Relaxed structures: WSSe

In WSSe, every W atom was replaced by Mo or Sn. Each began in the structure of WSSe, and the atoms and the lattice relaxed within its symmetry.

SnSSe (R3m), unstable to distortion according to a learned potential, relaxed in PBE+D3(BJ) (GPAW):
{"group": "R3m", "cell": {"a": 3.721, "c": 16.906}, "sites": [["S", "3a", 0, 0, 0.7633], ["Se", "3a", 0, 0, 0.5656], ["Sn", "3a", 0, 0, 0.0025]]}

SnSSe (R3m), held on the lattice of WSSe, relaxed in PBE+D3(BJ) (GPAW):
{"group": "R3m", "cell": {"a": 3.218, "c": 18.544}, "sites": [["S", "3a", 0, 0, 0.7668], ["Se", "3a", 0, 0, 0.558], ["Sn", "3a", 0, 0, 0.0065]]}
